Relaxed structures: MgZn3O4

In MgZn3O4, one Zn atom in 12 (site 2 of 2) was replaced by Cd or Sn. All runs used one cell of 32 atoms, in which the atoms and the lattice relaxed.

Cd substituting for Zn (site 2 of 2) in MgZn3O4 (Cmmm), 1 in 12, relaxed in r2SCAN (VASP):
{"group": "C2/m", "cell": {"a": 12.136, "b": 6.082, "c": 10.494, "beta": 125.17}, "sites": [["Cd", "2d", 0, 0.5, 0.5], ["Mg", "8j", 0.2466, 0.2515, 0.2465], ["O", "4i", 0.1244, 0.5, 0.2474], ["O", "4i", 0.1272, 0, 0.2479], ["O", "4i", 0.1279, 0, 0.7502], ["O", "4i", 0.135, 0.5, 0.7632], ["O", "8j", 0.1248, 0.2502, 0.0015], ["O", "8j", 0.1319, 0.2379, 0.5028], ["Zn", "2a", 0, 0, 0], ["Zn", "2b", 0, 0.5, 0], ["Zn", "2c", 0, 0, 0.5], ["Zn", "4i", 0.2486, 0, 0.9975], ["Zn", "4i", 0.2491, 0.5, 0.4999], ["Zn", "8j", 0.0009, 0.2482, 0.7537]]}

Cd substituting for Zn (site 2 of 2) in MgZn3O4 (Cmmm), 1 in 12, relaxed in PBEsol (VASP):
{"group": "C2/m", "cell": {"a": 12.13, "b": 6.083, "c": 10.492, "beta": 125.17}, "sites": [["Cd", "2d", 0, 0.5, 0.5], ["Mg", "8j", 0.2469, 0.2515, 0.2467], ["O", "4i", 0.1243, 0.5, 0.2476], ["O", "4i", 0.1272, 0, 0.2481], ["O", "4i", 0.1275, 0, 0.7501], ["O", "4i", 0.1345, 0.5, 0.7631], ["O", "8j", 0.1247, 0.2502, 0.001], ["O", "8j", 0.1316, 0.2377, 0.5022], ["Zn", "2a", 0, 0, 0], ["Zn", "2b", 0, 0.5, 0], ["Zn", "2c", 0, 0, 0.5], ["Zn", "4i", 0.2486, 0.5, 0.5], ["Zn", "4i", 0.2487, 0, 0.9976], ["Zn", "8j", 0.0005, 0.2482, 0.7534]]}

Sn substituting for Zn (site 2 of 2) in MgZn3O4 (Cmmm), 1 in 12, relaxed in r2SCAN (VASP):
{"group": "C2/m", "cell": {"a": 12.228, "b": 6.13, "c": 10.547, "beta": 125.07}, "sites": [["Mg", "8j", 0.2437, 0.2531, 0.2434], ["O", "4i", 0.1224, 0.5, 0.2457], ["O", "4i", 0.1264, 0, 0.2464], ["O", "4i", 0.1283, 0, 0.751], ["O", "4i", 0.139, 0.5, 0.7688], ["O", "8j", 0.1238, 0.2505, 0.001], ["O", "8j", 0.1348, 0.2326, 0.5042], ["Sn", "2d", 0, 0.5, 0.5], ["Zn", "2a", 0, 0, 0], ["Zn", "2b", 0, 0.5, 0], ["Zn", "2c", 0, 0, 0.5], ["Zn", "4i", 0.2478, 0, 0.9962], ["Zn", "4i", 0.2483, 0.5, 0.5], ["Zn", "8j", 0.0013, 0.2464, 0.7566]]}

Sn substituting for Zn (site 2 of 2) in MgZn3O4 (Cmmm), 1 in 12, relaxed in PBEsol (VASP):
{"group": "C2/m", "cell": {"a": 12.216, "b": 6.131, "c": 10.539, "beta": 125.07}, "sites": [["Mg", "8j", 0.2437, 0.2531, 0.7435], ["O", "4i", 0.1224, 0.5, 0.7461], ["O", "4i", 0.1263, 0, 0.7467], ["O", "4i", 0.128, 0, 0.2507], ["O", "4i", 0.1383, 0.5, 0.268], ["O", "8j", 0.1236, 0.2506, 0.5004], ["O", "8j", 0.134, 0.2329, 0.0031], ["Sn", "2b", 0, 0.5, 0], ["Zn", "2a", 0, 0, 0], ["Zn", "2c", 0, 0, 0.5], ["Zn", "2d", 0, 0.5, 0.5], ["Zn", "4i", 0.2476, 0, 0.4958], ["Zn", "4i", 0.2479, 0.5, 0.9998], ["Zn", "8j", 0.0012, 0.2465, 0.2564]]}
